Relaxed structures: Cd5ZnS3Se3

In Cd5ZnS3Se3, every Zn atom was replaced by Be, Mg or Hg. Each began in the structure of Cd5ZnS3Se3, and the atoms and the lattice relaxed within its symmetry.

Cd5ZnS3Se3 (P3m1), relaxed in PBEsol (our DFT code):
{"group": "P3m1", "cell": {"a": 4.15, "c": 20.422}, "sites": [["Cd", "1a", 0, 0, 0.4901], ["Cd", "1b", "1/3", "2/3", 0.3265], ["Cd", "1b", "1/3", "2/3", 0.8454], ["Cd", "1c", "2/3", "1/3", 0.1628], ["Cd", "1c", "2/3", "1/3", 0.6679], ["S", "1a", 0, 0, 0.1231], ["S", "1b", "1/3", "2/3", 0.4499], ["S", "1c", "2/3", "1/3", 0.2862], ["Se", "1a", 0, 0, 0.6187], ["Se", "1b", "1/3", "2/3", 0.974], ["Se", "1c", "2/3", "1/3", 0.796], ["Zn", "1a", 0, 0, 0.0096]]}

Cd5ZnS3Se3 (P3m1), relaxed in revPBE (SIESTA):
{"group": "P3m1", "cell": {"a": 4.254, "c": 20.898}, "sites": [["Cd", "1a", 0, 0, 0.4892], ["Cd", "1b", "1/3", "2/3", 0.3263], ["Cd", "1b", "1/3", "2/3", 0.8451], ["Cd", "1c", "2/3", "1/3", 0.1633], ["Cd", "1c", "2/3", "1/3", 0.6673], ["S", "1a", 0, 0, 0.1238], ["S", "1b", "1/3", "2/3", 0.4496], ["S", "1c", "2/3", "1/3", 0.2865], ["Se", "1a", 0, 0, 0.6183], ["Se", "1b", "1/3", "2/3", 0.9741], ["Se", "1c", "2/3", "1/3", 0.796], ["Zn", "1a", 0, 0, 0.0105]]}

Cd5MgS3Se3 (P3m1), relaxed in PBEsol (our DFT code):
{"group": "P3m1", "cell": {"a": 4.192, "c": 20.509}, "sites": [["Cd", "1a", 0, 0, 0.4897], ["Cd", "1b", "1/3", "2/3", 0.3283], ["Cd", "1b", "1/3", "2/3", 0.8405], ["Cd", "1c", "2/3", "1/3", 0.167], ["Cd", "1c", "2/3", "1/3", 0.6652], ["Mg", "1a", 0, 0, 0.0094], ["S", "1a", 0, 0, 0.1286], ["S", "1b", "1/3", "2/3", 0.4515], ["S", "1c", "2/3", "1/3", 0.2901], ["Se", "1a", 0, 0, 0.6181], ["Se", "1b", "1/3", "2/3", 0.9685], ["Se", "1c", "2/3", "1/3", 0.7931]]}

Cd5MgS3Se3 (P3m1), relaxed in r2SCAN (our DFT code):
{"group": "P3m1", "cell": {"a": 4.224, "c": 20.673}, "sites": [["Cd", "1a", 0, 0, 0.49], ["Cd", "1b", "1/3", "2/3", 0.3281], ["Cd", "1b", "1/3", "2/3", 0.8411], ["Cd", "1c", "2/3", "1/3", 0.1664], ["Cd", "1c", "2/3", "1/3", 0.6656], ["Mg", "1a", 0, 0, 0.0092], ["S", "1a", 0, 0, 0.1274], ["S", "1b", "1/3", "2/3", 0.4513], ["S", "1c", "2/3", "1/3", 0.2895], ["Se", "1a", 0, 0, 0.6184], ["Se", "1b", "1/3", "2/3", 0.9693], ["Se", "1c", "2/3", "1/3", 0.7936]]}

Cd5HgS3Se3 (P3m1), relaxed in r2SCAN (our DFT code):
{"group": "P3m1", "cell": {"a": 4.251, "c": 20.848}, "sites": [["Cd", "1a", 0, 0, 0.4898], ["Cd", "1b", "1/3", "2/3", 0.3302], ["Cd", "1b", "1/3", "2/3", 0.8358], ["Cd", "1c", "2/3", "1/3", 0.1705], ["Cd", "1c", "2/3", "1/3", 0.663], ["Hg", "1a", 0, 0, 0.011], ["S", "1a", 0, 0, 0.1338], ["S", "1b", "1/3", "2/3", 0.4526], ["S", "1c", "2/3", "1/3", 0.293], ["Se", "1a", 0, 0, 0.6173], ["Se", "1b", "1/3", "2/3", 0.9629], ["Se", "1c", "2/3", "1/3", 0.7901]]}

Cd5HgS3Se3 (P3m1), relaxed in revPBE (SIESTA):
{"group": "P3m1", "cell": {"a": 4.317, "c": 21.112}, "sites": [["Cd", "1a", 0, 0, 0.4889], ["Cd", "1b", "1/3", "2/3", 0.3297], ["Cd", "1b", "1/3", "2/3", 0.8366], ["Cd", "1c", "2/3", "1/3", 0.1706], ["Cd", "1c", "2/3", "1/3", 0.663], ["Hg", "1a", 0, 0, 0.0107], ["S", "1a", 0, 0, 0.1336], ["S", "1b", "1/3", "2/3", 0.4521], ["S", "1c", "2/3", "1/3", 0.2928], ["Se", "1a", 0, 0, 0.6171], ["Se", "1b", "1/3", "2/3", 0.9642], ["Se", "1c", "2/3", "1/3", 0.7908]]}
